Mg2GdYNi8 (R3m)

The starting structure is that of Mg2CeYNi8 (R3m), with Ce replaced by Gd.

Method
VASP relaxed the atoms and the lattice in PBE+U, with PBE PAW potentials (Mg, Ni_pv, Y_sv, Gd), a 520 eV cutoff, Gaussian smearing of 0.1 eV, U = 6 eV on Gd f and 6×6×6 k-points along the computed cell's own vectors. The spins are collinear and spin–orbit coupling is left out, so no moment has an orbital part. An atom's moment is the part within a sphere round it, so the atoms' moments needn't add up to the cell's. In a test, a search of spin orders like the one below ended with antiparallel spins for three in four known antiferromagnets, and with parallel ones for seven in eight ferromagnets.

Computing times, on virtual CPUs of a shared Intel Xeon server
Method | k-points | Work | Runs | Total CPU time
PBE+U (VASP) | 6×6×6 | 1 cell of 12 atoms, relaxed | 5 | 73 h
A total includes any relaxation, mostly from another method's geometry, and further runs for band edges, spin states, other properties or references, whose cells and meshes can differ.

The PBE+U formation energy is against the pure elements, each relaxed by the same method, and has no fitted corrections. In a test on known compounds, such values lay typically 0.05 eV per atom from measured enthalpies, and over 0.18 in one case of ten. It doesn't show whether the crystal is stable against other compounds.

Structure
The crystal is trigonal (R3m). Its 12-atom cell in JSON:
{"lattice_angstrom": [[-4.9538, 0.0, 0.0], [2.4769, -4.2901, 0.0], [2.4769, 1.43, 8.0718]], "species": ["Mg", "Mg", "Ni", "Ni", "Ni", "Ni", "Ni", "Ni", "Ni", "Ni", "Y", "Gd"], "fractional": [[0.749, 0.8745, 0.6235], [0.7508, 0.3754, 0.1262], [0.3755, 0.94, 0.811], [0.3772, 0.4414, 0.313], [0.871, 0.4355, 0.811], [0.8716, 0.9358, 0.313], [0.3759, 0.188, 0.5639], [0.3762, 0.6881, 0.0643], [0.3755, 0.4355, 0.811], [0.3772, 0.9358, 0.313], [0.0002, 0.5001, 0.5003], [0.9999, 0.9999, 0.9998]]}

Spin moments in μB, in the same order of atoms:
PBE+U: 0.00 0.00 −0.09 −0.07 −0.09 −0.07 −0.06 −0.09 −0.09 −0.07 0.01 6.92

Results
Net spin moment of the 12-atom cell: PBE+U gives 6.65 μB
Formation energy: PBE+U gives −0.377 eV/atom
Volume: PBE+U gives 14.30 Å³ per atom

In PBE+U the state given has parallel spins, and no gap or one of under 0.1 eV. Its spins started with sizes of 1.5 μB on Ni and 7 μB on Gd. The crystal was first relaxed from a start with the spin of Gd opposed to those of the 3d metals, and two other patterns of signs were then tried at that geometry. The first state is the one given. The nearest other had antiparallel spins that cancel, and lay 2 meV per atom of Gd above it. So small a difference leaves the true order open. The relaxation kept the symmetry of the atoms and their starting spins. Any distortions of under 0.02 Å were then averaged out.